Relaxed structures: Ga5PAsSb3

Biaxial strain was applied to Ga5PAsSb3 in the (10-10) plane. Positive strain is tensile. Indices refer to the conventional cell of the ordered crystal (R3m). The atoms and the rest of the lattice relaxed, so that the only stress is the imposed one.

Ga5PAsSb3 (R3m), relaxed in BEEF-vdW (VASP):
{"group": "R3m", "cell": {"a": 4.263, "c": 52.143}, "sites": [["As", "3a", 0, 0, 0.4511], ["Ga", "3a", 0, 0, 0.2032], ["Ga", "3a", 0, 0, 0.4032], ["Ga", "3a", 0, 0, 0.5953], ["Ga", "3a", 0, 0, 0.7992], ["Ga", "3a", 0, 0, 0.9995], ["P", "3a", 0, 0, 0.2492], ["Sb", "3a", 0, 0, 0.051], ["Sb", "3a", 0, 0, 0.6474], ["Sb", "3a", 0, 0, 0.851]]}

Ga5PAsSb3 (R3m), relaxed in r2SCAN0+SOC (our DFT code):
{"group": "R3m", "cell": {"a": 4.153, "c": 50.994}, "sites": [["As", "3a", 0, 0, 0.4509], ["Ga", "3a", 0, 0, 0.2029], ["Ga", "3a", 0, 0, 0.403], ["Ga", "3a", 0, 0, 0.596], ["Ga", "3a", 0, 0, 0.7991], ["Ga", "3a", 0, 0, 0.9996], ["P", "3a", 0, 0, 0.2491], ["Sb", "3a", 0, 0, 0.051], ["Sb", "3a", 0, 0, 0.6477], ["Sb", "3a", 0, 0, 0.8508]]}

Ga5PAsSb3 (R3m), -1.6% biaxial strain in the (10-10) plane, relaxed in r2SCAN (our DFT code):
{"group": "Cm", "cell": {"a": 7.324, "b": 4.117, "c": 16.99, "beta": 98.68}, "sites": [["As", "2a", 0.0474, 0.5, 0.6464], ["Ga", "2a", 0.0033, 0, 0.002], ["Ga", "2a", 0.0985, 0.5, 0.7908], ["Ga", "2a", 0.201, 0, 0.6027], ["Ga", "2a", 0.2984, 0.5, 0.3912], ["Ga", "2a", 0.4044, 0, 0.2141], ["P", "2a", 0.2497, 0.5, 0.2519], ["Sb", "2a", 0.1478, 0, 0.4468], ["Sb", "2a", 0.3523, 0, 0.0574], ["Sb", "2a", 0.4473, 0.5, 0.8467]]}

Ga5PAsSb3 (R3m), -1.6% biaxial strain in the (10-10) plane, relaxed in PBEsol (our DFT code):
{"group": "Cm", "cell": {"a": 7.308, "b": 4.105, "c": 16.933, "beta": 98.72}, "sites": [["As", "2a", 0.0472, 0.5, 0.646], ["Ga", "2a", 0.004, 0, 0.0021], ["Ga", "2a", 0.0985, 0.5, 0.7908], ["Ga", "2a", 0.2011, 0, 0.6028], ["Ga", "2a", 0.298, 0.5, 0.3909], ["Ga", "2a", 0.4047, 0, 0.2146], ["P", "2a", 0.2493, 0.5, 0.2513], ["Sb", "2a", 0.1473, 0, 0.4468], ["Sb", "2a", 0.3528, 0, 0.0577], ["Sb", "2a", 0.4472, 0.5, 0.8468]]}

Ga5PAsSb3 (R3m), -1.6% biaxial strain in the (10-10) plane, relaxed in HSE06 (our DFT code):
{"group": "Cm", "cell": {"a": 7.312, "b": 4.118, "c": 17.026, "beta": 98.64}, "sites": [["As", "2a", 0.0479, 0.5, 0.6468], ["Ga", "2a", 0.0021, 0, 0.0017], ["Ga", "2a", 0.0983, 0.5, 0.7916], ["Ga", "2a", 0.2011, 0, 0.6029], ["Ga", "2a", 0.2986, 0.5, 0.3917], ["Ga", "2a", 0.4036, 0, 0.2126], ["P", "2a", 0.2498, 0.5, 0.2522], ["Sb", "2a", 0.1486, 0, 0.4472], ["Sb", "2a", 0.3518, 0, 0.0567], ["Sb", "2a", 0.4481, 0.5, 0.8467]]}

Ga5PAsSb3 (R3m), -1.6% biaxial strain in the (10-10) plane, relaxed in r2SCAN0+SOC (our DFT code):
{"group": "Cm", "cell": {"a": 7.258, "b": 4.086, "c": 16.918, "beta": 98.63}, "sites": [["As", "2a", 0.0478, 0.5, 0.6468], ["Ga", "2a", 0.0019, 0, 0.0015], ["Ga", "2a", 0.0985, 0.5, 0.7914], ["Ga", "2a", 0.2011, 0, 0.603], ["Ga", "2a", 0.2987, 0.5, 0.3917], ["Ga", "2a", 0.4037, 0, 0.2125], ["P", "2a", 0.2498, 0.5, 0.2522], ["Sb", "2a", 0.1486, 0, 0.4474], ["Sb", "2a", 0.3516, 0, 0.0568], ["Sb", "2a", 0.4483, 0.5, 0.8467]]}

Ga5PAsSb3 (R3m), -0.8% biaxial strain in the (10-10) plane, relaxed in r2SCAN (our DFT code):
{"group": "Cm", "cell": {"a": 7.286, "b": 4.15, "c": 17.114, "beta": 98.37}, "sites": [["As", "2a", 0.0482, 0.5, 0.6467], ["Ga", "2a", 0.0019, 0, 0.0017], ["Ga", "2a", 0.0978, 0.5, 0.7908], ["Ga", "2a", 0.201, 0, 0.6026], ["Ga", "2a", 0.2978, 0.5, 0.3911], ["Ga", "2a", 0.4043, 0, 0.2136], ["P", "2a", 0.2503, 0.5, 0.2524], ["Sb", "2a", 0.1484, 0, 0.447], ["Sb", "2a", 0.3522, 0, 0.0573], ["Sb", "2a", 0.448, 0.5, 0.8467]]}

Ga5PAsSb3 (R3m), -0.8% biaxial strain in the (10-10) plane, relaxed in PBEsol (our DFT code):
{"group": "Cm", "cell": {"a": 7.267, "b": 4.138, "c": 17.056, "beta": 98.39}, "sites": [["As", "2a", 0.048, 0.5, 0.6462], ["Ga", "2a", 0.0024, 0, 0.0018], ["Ga", "2a", 0.0976, 0.5, 0.7904], ["Ga", "2a", 0.2011, 0, 0.6027], ["Ga", "2a", 0.2973, 0.5, 0.3908], ["Ga", "2a", 0.4047, 0, 0.2145], ["P", "2a", 0.25, 0.5, 0.2517], ["Sb", "2a", 0.1481, 0, 0.447], ["Sb", "2a", 0.3528, 0, 0.0579], ["Sb", "2a", 0.448, 0.5, 0.8469]]}

Ga5PAsSb3 (R3m), -0.8% biaxial strain in the (10-10) plane, relaxed in HSE06 (our DFT code):
{"group": "Cm", "cell": {"a": 7.278, "b": 4.151, "c": 17.15, "beta": 98.33}, "sites": [["As", "2a", 0.0486, 0.5, 0.6471], ["Ga", "2a", 0.001, 0, 0.0015], ["Ga", "2a", 0.0977, 0.5, 0.7914], ["Ga", "2a", 0.201, 0, 0.6027], ["Ga", "2a", 0.2978, 0.5, 0.3915], ["Ga", "2a", 0.4039, 0, 0.2124], ["P", "2a", 0.2505, 0.5, 0.2525], ["Sb", "2a", 0.1489, 0, 0.4473], ["Sb", "2a", 0.352, 0, 0.0569], ["Sb", "2a", 0.4488, 0.5, 0.8468]]}

Ga5PAsSb3 (R3m), -0.8% biaxial strain in the (10-10) plane, relaxed in r2SCAN0+SOC (our DFT code):
{"group": "Cm", "cell": {"a": 7.223, "b": 4.12, "c": 17.042, "beta": 98.32}, "sites": [["As", "2a", 0.0485, 0.5, 0.6471], ["Ga", "2a", 0.0009, 0, 0.0014], ["Ga", "2a", 0.0978, 0.5, 0.7912], ["Ga", "2a", 0.2009, 0, 0.6028], ["Ga", "2a", 0.2978, 0.5, 0.3915], ["Ga", "2a", 0.404, 0, 0.2123], ["P", "2a", 0.2505, 0.5, 0.2525], ["Sb", "2a", 0.1489, 0, 0.4475], ["Sb", "2a", 0.3518, 0, 0.0569], ["Sb", "2a", 0.4488, 0.5, 0.8468]]}

Ga5PAsSb3 (R3m), +0.8% biaxial strain in the (10-10) plane, relaxed in r2SCAN (our DFT code):
{"group": "Cm", "cell": {"a": 7.207, "b": 4.217, "c": 17.363, "beta": 97.74}, "sites": [["As", "2a", 0.0495, 0.5, 0.6472], ["Ga", "2a", 0.0959, 0.5, 0.7904], ["Ga", "2a", 0.2004, 0, 0.6022], ["Ga", "2a", 0.296, 0.5, 0.3908], ["Ga", "2a", 0.4044, 0, 0.2133], ["Ga", "2a", 0.4998, 0.5, 0.0013], ["P", "2a", 0.2511, 0.5, 0.253], ["Sb", "2a", 0.1495, 0, 0.4473], ["Sb", "2a", 0.3535, 0, 0.0576], ["Sb", "2a", 0.4499, 0.5, 0.847]]}

Ga5PAsSb3 (R3m), +0.8% biaxial strain in the (10-10) plane, relaxed in PBEsol (our DFT code):
{"group": "Cm", "cell": {"a": 7.183, "b": 4.205, "c": 17.303, "beta": 97.73}, "sites": [["As", "2a", 0.0494, 0.5, 0.6467], ["Ga", "2a", 0.0956, 0.5, 0.79], ["Ga", "2a", 0.2005, 0, 0.6023], ["Ga", "2a", 0.2965, 0.5, 0.3904], ["Ga", "2a", 0.4047, 0, 0.214], ["Ga", "2a", 0.4991, 0.5, 0.0014], ["P", "2a", 0.2513, 0.5, 0.2524], ["Sb", "2a", 0.1501, 0, 0.4473], ["Sb", "2a", 0.3529, 0, 0.0581], ["Sb", "2a", 0.4499, 0.5, 0.8472]]}

Ga5PAsSb3 (R3m), +0.8% biaxial strain in the (10-10) plane, relaxed in HSE06 (our DFT code):
{"group": "Cm", "cell": {"a": 7.221, "b": 4.218, "c": 17.404, "beta": 97.78}, "sites": [["As", "2a", 0.0498, 0.5, 0.6475], ["Ga", "2a", 0.0964, 0.5, 0.791], ["Ga", "2a", 0.2009, 0, 0.6023], ["Ga", "2a", 0.2964, 0.5, 0.3912], ["Ga", "2a", 0.4044, 0, 0.2122], ["Ga", "2a", 0.4993, 0.5, 0.0012], ["P", "2a", 0.2515, 0.5, 0.2531], ["Sb", "2a", 0.1495, 0, 0.4474], ["Sb", "2a", 0.3524, 0, 0.0571], ["Sb", "2a", 0.4495, 0.5, 0.847]]}

Ga5PAsSb3 (R3m), +0.8% biaxial strain in the (10-10) plane, relaxed in r2SCAN0+SOC (our DFT code):
{"group": "Cm", "cell": {"a": 7.165, "b": 4.186, "c": 17.293, "beta": 97.76}, "sites": [["As", "2a", 0.0499, 0.5, 0.6476], ["Ga", "2a", 0.0964, 0.5, 0.791], ["Ga", "2a", 0.201, 0, 0.6024], ["Ga", "2a", 0.2964, 0.5, 0.3913], ["Ga", "2a", 0.4043, 0, 0.2119], ["Ga", "2a", 0.4995, 0.5, 0.001], ["P", "2a", 0.2516, 0.5, 0.2531], ["Sb", "2a", 0.1494, 0, 0.4477], ["Sb", "2a", 0.3524, 0, 0.057], ["Sb", "2a", 0.4492, 0.5, 0.847]]}

Ga5PAsSb3 (R3m), +1.6% biaxial strain in the (10-10) plane, relaxed in r2SCAN (our DFT code):
{"group": "Cm", "cell": {"a": 7.174, "b": 4.251, "c": 17.489, "beta": 97.47}, "sites": [["As", "2a", 0.0498, 0.5, 0.6474], ["Ga", "2a", 0.0951, 0.5, 0.7902], ["Ga", "2a", 0.2001, 0, 0.602], ["Ga", "2a", 0.2956, 0.5, 0.3906], ["Ga", "2a", 0.4045, 0, 0.2133], ["Ga", "2a", 0.499, 0.5, 0.0011], ["P", "2a", 0.2516, 0.5, 0.2532], ["Sb", "2a", 0.1502, 0, 0.4473], ["Sb", "2a", 0.3538, 0, 0.0577], ["Sb", "2a", 0.4504, 0.5, 0.8471]]}

Ga5PAsSb3 (R3m), +1.6% biaxial strain in the (10-10) plane, relaxed in PBEsol (our DFT code):
{"group": "Cm", "cell": {"a": 7.143, "b": 4.238, "c": 17.428, "beta": 97.43}, "sites": [["As", "2a", 0.0495, 0.5, 0.6471], ["Ga", "2a", 0.0943, 0.5, 0.7901], ["Ga", "2a", 0.1998, 0, 0.6022], ["Ga", "2a", 0.2963, 0.5, 0.3903], ["Ga", "2a", 0.4048, 0, 0.2136], ["Ga", "2a", 0.4982, 0.5, 0.0012], ["P", "2a", 0.252, 0.5, 0.2528], ["Sb", "2a", 0.1515, 0, 0.4474], ["Sb", "2a", 0.3535, 0, 0.0581], ["Sb", "2a", 0.4501, 0.5, 0.8473]]}

Ga5PAsSb3 (R3m), +1.6% biaxial strain in the (10-10) plane, relaxed in BEEF-vdW (VASP):
{"group": "Cm", "cell": {"a": 7.307, "b": 4.331, "c": 17.81, "beta": 97.47}, "sites": [["As", "2a", 0.4503, 0, 0.3528], ["Ga", "2a", 0.0029, 0, 0.9987], ["Ga", "2a", 0.094, 0.5, 0.7863], ["Ga", "2a", 0.2033, 0, 0.6099], ["Ga", "2a", 0.2996, 0.5, 0.3979], ["Ga", "2a", 0.4059, 0, 0.2098], ["P", "2a", 0.2473, 0, 0.7467], ["Sb", "2a", 0.0506, 0, 0.1529], ["Sb", "2a", 0.1478, 0.5, 0.9421], ["Sb", "2a", 0.3484, 0.5, 0.553]]}

Ga5PAsSb3 (R3m), +1.6% biaxial strain in the (10-10) plane, relaxed in HSE06 (our DFT code):
{"group": "Cm", "cell": {"a": 7.193, "b": 4.252, "c": 17.531, "beta": 97.53}, "sites": [["As", "2a", 0.0503, 0.5, 0.6478], ["Ga", "2a", 0.0959, 0.5, 0.791], ["Ga", "2a", 0.2007, 0, 0.6021], ["Ga", "2a", 0.2958, 0.5, 0.3911], ["Ga", "2a", 0.4046, 0, 0.2119], ["Ga", "2a", 0.4986, 0.5, 0.001], ["P", "2a", 0.2521, 0.5, 0.2534], ["Sb", "2a", 0.1497, 0, 0.4475], ["Sb", "2a", 0.3525, 0, 0.0571], ["Sb", "2a", 0.4498, 0.5, 0.8471]]}

Ga5PAsSb3 (R3m), +1.6% biaxial strain in the (10-10) plane, relaxed in r2SCAN0+SOC (our DFT code):
{"group": "Cm", "cell": {"a": 7.138, "b": 4.219, "c": 17.42, "beta": 97.51}, "sites": [["As", "2a", 0.0506, 0.5, 0.6479], ["Ga", "2a", 0.0958, 0.5, 0.791], ["Ga", "2a", 0.201, 0, 0.6022], ["Ga", "2a", 0.2957, 0.5, 0.3913], ["Ga", "2a", 0.4046, 0, 0.2115], ["Ga", "2a", 0.4985, 0.5, 0.0009], ["P", "2a", 0.2523, 0.5, 0.2535], ["Sb", "2a", 0.1496, 0, 0.4477], ["Sb", "2a", 0.3524, 0, 0.057], ["Sb", "2a", 0.4495, 0.5, 0.8471]]}

Ga5PAsSb3 (R3m), +1.6% biaxial strain in the (10-10) plane, other dimensions held, relaxed in r2SCAN (our DFT code):
{"group": "Cm", "cell": {"a": 7.246, "b": 4.251, "c": 17.509, "beta": 97.93}, "sites": [["As", "2a", 0.4504, 0, 0.3526], ["Ga", "2a", 0.0007, 0, 0.9987], ["Ga", "2a", 0.0957, 0.5, 0.7868], ["Ga", "2a", 0.204, 0, 0.6091], ["Ga", "2a", 0.2998, 0.5, 0.3979], ["Ga", "2a", 0.4043, 0, 0.2096], ["P", "2a", 0.2489, 0, 0.7467], ["Sb", "2a", 0.0497, 0, 0.1531], ["Sb", "2a", 0.1465, 0.5, 0.9426], ["Sb", "2a", 0.35, 0.5, 0.5528]]}

Ga5PAsSb3 (R3m), +1.6% biaxial strain in the (10-10) plane, other dimensions held, relaxed in PBEsol (our DFT code):
{"group": "Cm", "cell": {"a": 7.225, "b": 4.238, "c": 17.449, "beta": 97.93}, "sites": [["As", "2a", 0.4506, 0, 0.3531], ["Ga", "2a", 0.0012, 0, 0.9987], ["Ga", "2a", 0.0955, 0.5, 0.7861], ["Ga", "2a", 0.2035, 0, 0.6095], ["Ga", "2a", 0.2998, 0.5, 0.3977], ["Ga", "2a", 0.4046, 0, 0.2099], ["P", "2a", 0.2487, 0, 0.7473], ["Sb", "2a", 0.0499, 0, 0.1529], ["Sb", "2a", 0.1469, 0.5, 0.9421], ["Sb", "2a", 0.3494, 0.5, 0.5527]]}

Ga5PAsSb3 (R3m), +1.6% biaxial strain in the (10-10) plane, other dimensions held, relaxed in HSE06 (our DFT code):
{"group": "Cm", "cell": {"a": 7.249, "b": 4.252, "c": 17.548, "beta": 97.91}, "sites": [["As", "2a", 0.45, 0, 0.3523], ["Ga", "2a", 0.0009, 0, 0.9989], ["Ga", "2a", 0.0957, 0.5, 0.7881], ["Ga", "2a", 0.2038, 0, 0.6087], ["Ga", "2a", 0.2993, 0.5, 0.3978], ["Ga", "2a", 0.4038, 0, 0.2089], ["P", "2a", 0.2483, 0, 0.7465], ["Sb", "2a", 0.0503, 0, 0.153], ["Sb", "2a", 0.1475, 0.5, 0.9431], ["Sb", "2a", 0.3504, 0.5, 0.5527]]}

Ga5PAsSb3 (R3m), +1.6% biaxial strain in the (10-10) plane, other dimensions held, relaxed in r2SCAN0+SOC (our DFT code):
{"group": "Cm", "cell": {"a": 7.193, "b": 4.219, "c": 17.437, "beta": 97.9}, "sites": [["As", "2a", 0.4498, 0, 0.3522], ["Ga", "2a", 0.0011, 0, 0.999], ["Ga", "2a", 0.0957, 0.5, 0.7883], ["Ga", "2a", 0.2038, 0, 0.6087], ["Ga", "2a", 0.2991, 0.5, 0.3977], ["Ga", "2a", 0.4038, 0, 0.2089], ["P", "2a", 0.2482, 0, 0.7466], ["Sb", "2a", 0.0505, 0, 0.153], ["Sb", "2a", 0.1477, 0.5, 0.9431], ["Sb", "2a", 0.3503, 0.5, 0.5524]]}
